Relaxed structures: YPO4

In YPO4, one O atom in 24 was replaced by N or F. All runs used one cell of 36 atoms, in which the atoms and the lattice relaxed.

N substituting for O in YPO4 (I41/amd), 1 in 24, spin-polarized, relaxed in r2SCAN:
36
Lattice="0 0.0154 -6.9382 6.9042 0 0 -3.4521 -9.0615 3.4892" pbc="T T T"
O 3.452 -0.946 -4.714
O 0 -0.544 -4.672
P 0 -7.538 -3.454
P 3.452 -6.033 -3.452
O 2.245 -5.073 -3.456
O 4.659 -5.073 -3.456
Y 0 -4.525 -3.457
Y 3.452 -3.022 -3.457
P 0 -1.494 -3.459
Y 3.452 -9.043 -3.442
O -1.21 -8.492 -3.432
O 1.21 -8.492 -3.432
O 1.208 -2.454 -3.448
O 5.697 -2.454 -3.448
O 0 -6.562 -2.255
O 0 -0.528 -2.257
O 3.452 -6.988 -2.242
N 3.452 -0.94 -2.224
O 0 -3.98 -1.195
O 3.452 -3.593 -1.192
P 0 -9.031 -0.037
O -1.213 -8.083 -0.042
O 1.213 -8.083 -0.042
Y 3.452 -7.539 0.016
Y 0 -6.022 0.01
O 2.246 -5.501 0.026
O 4.658 -5.501 0.026
P 3.452 -4.538 0.019
P 0 -3.017 0.01
O 1.204 -2.057 0.005
O 5.7 -2.057 0.005
Y 3.452 -1.526 0.03
O 0 -3.974 1.221
O 3.452 -3.583 1.227
O 3.452 -7.01 2.28
O 0 -6.602 2.267

N substituting for O in YPO4 (I41/amd), 1 in 24, spin-polarized, relaxed in PBEsol:
36
Lattice="0 0.016 -6.9218 6.8922 0 0 -3.4461 -9.0245 3.4818" pbc="T T T"
O 3.446 -0.953 -4.709
O 0 -0.529 -4.667
Y 3.446 -9.005 -3.434
O -1.214 -8.468 -3.426
O 1.214 -8.468 -3.426
P 0 -7.508 -3.447
P 3.446 -6.007 -3.443
O 2.235 -5.04 -3.446
O 4.657 -5.04 -3.446
Y 0 -4.506 -3.447
Y 3.446 -3.005 -3.449
O 1.211 -2.453 -3.438
O 5.682 -2.453 -3.438
P 0 -1.485 -3.45
O 3.446 -6.971 -2.23
O 0 -6.527 -2.243
N 3.446 -0.947 -2.213
O 0 -0.511 -2.245
O 0 -3.976 -1.197
O 3.446 -3.568 -1.197
P 0 -8.999 -0.028
O -1.216 -8.04 -0.041
O 1.216 -8.04 -0.041
Y 3.446 -7.508 0.017
Y 0 -5.999 0.011
O 2.236 -5.49 0.026
O 4.656 -5.49 0.026
P 3.446 -4.519 0.019
P 0 -3.005 0.011
O 1.208 -2.037 0.005
O 5.684 -2.037 0.005
Y 3.446 -1.52 0.023
O 0 -3.969 1.226
O 3.446 -3.557 1.23
O 3.446 -6.991 2.269
O 0 -6.562 2.256

F substituting for O in YPO4 (I41/amd), 1 in 24, spin-polarized, relaxed in r2SCAN:
36
Lattice="0 0.1157 -6.9504 6.9005 0 0 -3.4503 -9.2098 3.6262" pbc="T T T"
O 0 -0.507 -4.677
O 3.45 -0.932 -4.55
P 0 -1.465 -3.465
O -1.198 -8.549 -3.37
O 1.198 -8.549 -3.37
P 0 -7.572 -3.43
P 3.45 -6.053 -3.354
O 2.245 -5.085 -3.371
O 4.655 -5.085 -3.371
Y 0 -4.519 -3.446
O 1.204 -2.435 -3.437
O 5.697 -2.435 -3.437
Y 3.45 -3.04 -3.327
O 0 -6.558 -2.26
O 0 -0.478 -2.271
O 3.45 -7.007 -2.142
F 3.45 -1.371 -1.928
O 0 -3.983 -1.167
O 3.45 -3.686 -1.057
O -1.229 -8.017 -0.158
O 1.229 -8.017 -0.158
P 0 -8.936 0.029
Y 0 -6.01 0.007
O 1.204 -2.07 0.049
O 5.697 -2.07 0.049
Y 3.45 -7.601 0.129
P 0 -3.029 0.052
O 2.244 -5.557 0.189
O 4.656 -5.557 0.189
P 3.45 -4.6 0.164
Y 3.45 -1.59 0.186
O 0 -4.003 1.251
O 3.45 -3.623 1.362
O 0 -6.755 2.284
O 3.45 -7.136 2.396
Y 3.45 -9.201 3.621

F substituting for O in YPO4 (I41/amd), 1 in 24, spin-polarized, relaxed in PBEsol:
36
Lattice="0 0.1104 -6.934 6.8883 0 0 -3.4442 -9.1649 3.6113" pbc="T T T"
O 0 -0.497 -4.673
O 3.444 -0.945 -4.545
P 0 -1.462 -3.457
O -1.202 -8.524 -3.366
O 1.202 -8.524 -3.366
P 0 -7.54 -3.424
P 3.444 -6.029 -3.352
O 2.236 -5.052 -3.367
O 4.652 -5.052 -3.367
Y 0 -4.5 -3.44
O 1.207 -2.439 -3.429
O 5.681 -2.439 -3.429
Y 3.444 -3.029 -3.327
O 0 -0.468 -2.261
O 0 -6.52 -2.25
O 3.444 -6.99 -2.137
F 3.444 -1.351 -1.936
O 0 -3.977 -1.172
O 3.444 -3.649 -1.066
O -1.233 -7.974 -0.157
O 1.233 -7.974 -0.157
P 0 -8.906 0.043
Y 0 -5.988 0.006
P 0 -3.016 0.05
O 1.207 -2.049 0.047
O 5.681 -2.049 0.047
Y 3.444 -7.567 0.122
O 2.235 -5.54 0.179
O 4.653 -5.54 0.179
P 3.444 -4.576 0.156
Y 3.444 -1.577 0.182
O 0 -3.996 1.253
O 3.444 -3.594 1.359
O 0 -6.709 2.271
O 3.444 -7.113 2.378
Y 3.444 -9.157 3.607
